Relaxed structures: Mg3P2O8

Shear strain was applied to Mg3P2O8 between [100] and [010]. The strain is the decrease of the right angle between them, in hundredths of a radian. Only the atoms relaxed in the strained cells.

Mg3P2O8 (P21/c), relaxed in PBE (VASP):
{"group": "P2_1/c", "cell": {"a": 5.117, "b": 8.322, "c": 8.941, "beta": 120.47}, "sites": [["Mg", "2b", 0.5, 0, 0], ["Mg", "4e", 0.4842, 0.644, 0.8919], ["O", "4e", 0.1774, 0.6985, 0.3739], ["O", "4e", 0.247, 0.1447, 0.0619], ["O", "4e", 0.3106, 0.0754, 0.3569], ["O", "4e", 0.3228, 0.1369, 0.7629], ["P", "4e", 0.1687, 0.1947, 0.2017]]}

Mg3P2O8 (P21/c), +1.5% shear strain between [100] and [010], relaxed in PBE (VASP):
{"group": "P-1", "cell": {"a": 5.117, "b": 7.728, "c": 8.322, "alpha": 89.94, "beta": 89.14, "gamma": 85.68}, "sites": [["Mg", "1d", 0.5, 0, 0], ["Mg", "1g", 0, 0.5, 0.5], ["Mg", "2i", 0.0887, 0.3916, 0.855], ["Mg", "2i", 0.4041, 0.1078, 0.3571], ["O", "2i", 0.0443, 0.6431, 0.9235], ["O", "2i", 0.0571, 0.2625, 0.3637], ["O", "2i", 0.1844, 0.0609, 0.1457], ["O", "2i", 0.1979, 0.6256, 0.3021], ["O", "2i", 0.3049, 0.8733, 0.8009], ["O", "2i", 0.3142, 0.437, 0.6438], ["O", "2i", 0.4372, 0.2367, 0.8625], ["O", "2i", 0.4518, 0.857, 0.4258], ["P", "2i", 0.0338, 0.7985, 0.8044], ["P", "2i", 0.4678, 0.702, 0.3061]]}

Mg3P2O8 (P21/c), +3% shear strain between [100] and [010], relaxed in PBE (VASP):
{"group": "P-1", "cell": {"a": 5.117, "b": 7.728, "c": 8.323, "alpha": 89.87, "beta": 88.28, "gamma": 85.68}, "sites": [["Mg", "1d", 0.5, 0, 0], ["Mg", "1g", 0, 0.5, 0.5], ["Mg", "2i", 0.0848, 0.3911, 0.854], ["Mg", "2i", 0.4006, 0.1076, 0.3583], ["O", "2i", 0.042, 0.643, 0.9221], ["O", "2i", 0.0541, 0.2622, 0.3645], ["O", "2i", 0.1836, 0.0599, 0.1469], ["O", "2i", 0.1997, 0.625, 0.3026], ["O", "2i", 0.3063, 0.8724, 0.8002], ["O", "2i", 0.3133, 0.4357, 0.6428], ["O", "2i", 0.4338, 0.236, 0.8619], ["O", "2i", 0.4497, 0.8571, 0.427], ["P", "2i", 0.0345, 0.7986, 0.8033], ["P", "2i", 0.4689, 0.7024, 0.307]]}

Mg3P2O8 (P21/c), +4.5% shear strain between [100] and [010], relaxed in PBE (VASP):
{"group": "P-1", "cell": {"a": 5.118, "b": 7.728, "c": 8.324, "alpha": 89.81, "beta": 87.42, "gamma": 85.68}, "sites": [["Mg", "1d", 0.5, 0, 0], ["Mg", "1g", 0, 0.5, 0.5], ["Mg", "2i", 0.0805, 0.3906, 0.8532], ["Mg", "2i", 0.3976, 0.1075, 0.3595], ["O", "2i", 0.0394, 0.6428, 0.9208], ["O", "2i", 0.0517, 0.262, 0.3654], ["O", "2i", 0.1831, 0.0589, 0.1481], ["O", "2i", 0.2018, 0.6246, 0.3029], ["O", "2i", 0.3073, 0.8715, 0.7993], ["O", "2i", 0.3121, 0.4343, 0.642], ["O", "2i", 0.4302, 0.2352, 0.8614], ["O", "2i", 0.4479, 0.8573, 0.428], ["P", "2i", 0.0349, 0.7986, 0.8022], ["P", "2i", 0.4701, 0.7029, 0.3077]]}
